Crystal record: W2TaB2 (P4/mbm)

W2TaB2 was built from W2MoB2 (P4/mbm) by replacing Mo by Ta.

r2SCAN: meta-GGA DFT (our DFT code), gave the structure
HSE06: hybrid DFT (our DFT code), relaxed for itself
PBEsol: plane-wave DFT (our DFT code), relaxed for itself

Computing times, on virtual CPUs of a shared AMD EPYC server
Method | k-points | One run
r2SCAN (our DFT code) | 6×6×11 | 49 s on 1 CPU
PBEsol (our DFT code) | 6×6×11 | 28 s on 1 CPU
LAK (VASP) | 6×6×11 | not given
MS1 (VASP) | 6×6×11 | not given
HSE06 (our DFT code) | 6×6×10 | 46 s on 6 CPUs
One run is the wall time to compute the 10-atom cell from scratch, at fixed geometry with those k-points, plus any analysis of its bands, orbitals and charges, which differs between methods.

The resistivity is only the part that phonons cause in a perfect, ordered crystal, by the Boltzmann equation with harmonic phonons and no thermal expansion. In tests, half of 74 compounds measured 1.1 to 2 times r2SCAN's value, or 1.2 to 2.1 times PBEsol's, in part from their defects. A quarter measured more, carbides often several times as much, and a few about a third less than was computed. Spin-orbit coupling is left out, and can matter with Ta or W: in tests with Ta, W, Re, Ir and Pt, leaving it out put the resistivity 4 to 36% low. The mean over directions is the inverse of the mean conductivity, and is near a polycrystal's value. HSE06 tends to make a metal's bands too wide and its moments too large, so a GGA is often nearer to measurement.

The crystal is tetragonal (P4/mbm). Its primitive cell in extended XYZ format, in Å:
10
Lattice="6.097 0 0 0 6.097 0 0 0 3.1799" pbc="T T T"
B 2.358 5.407 1.59
B 3.739 0.69 1.59
B 0.69 2.358 1.59
B 5.407 3.739 1.59
Ta 0 0 1.59
Ta 3.048 3.048 1.59
W 1.048 4.097 0
W 5.049 2 0
W 2 1.048 0
W 4.097 5.049 0

Formation energy (eV/atom): r2SCAN gives −0.394, HSE06 gives −0.416, PBEsol gives −0.414
Volume per atom (Å³): r2SCAN gives 11.82, HSE06 gives 11.75, PBEsol gives 11.69
Resistivity from phonons at 300 K (mean over directions), in μΩ cm: r2SCAN gives 30.1, PBEsol gives 31.0
Bulk modulus (GPa): PBEsol gives 323

It has no band gap in r2SCAN, and the states at the Fermi level are mainly W d and Ta d. It has none in HSE06 either.

At 0 K, r2SCAN finds no imaginary vibration in a supercell of 160 atoms.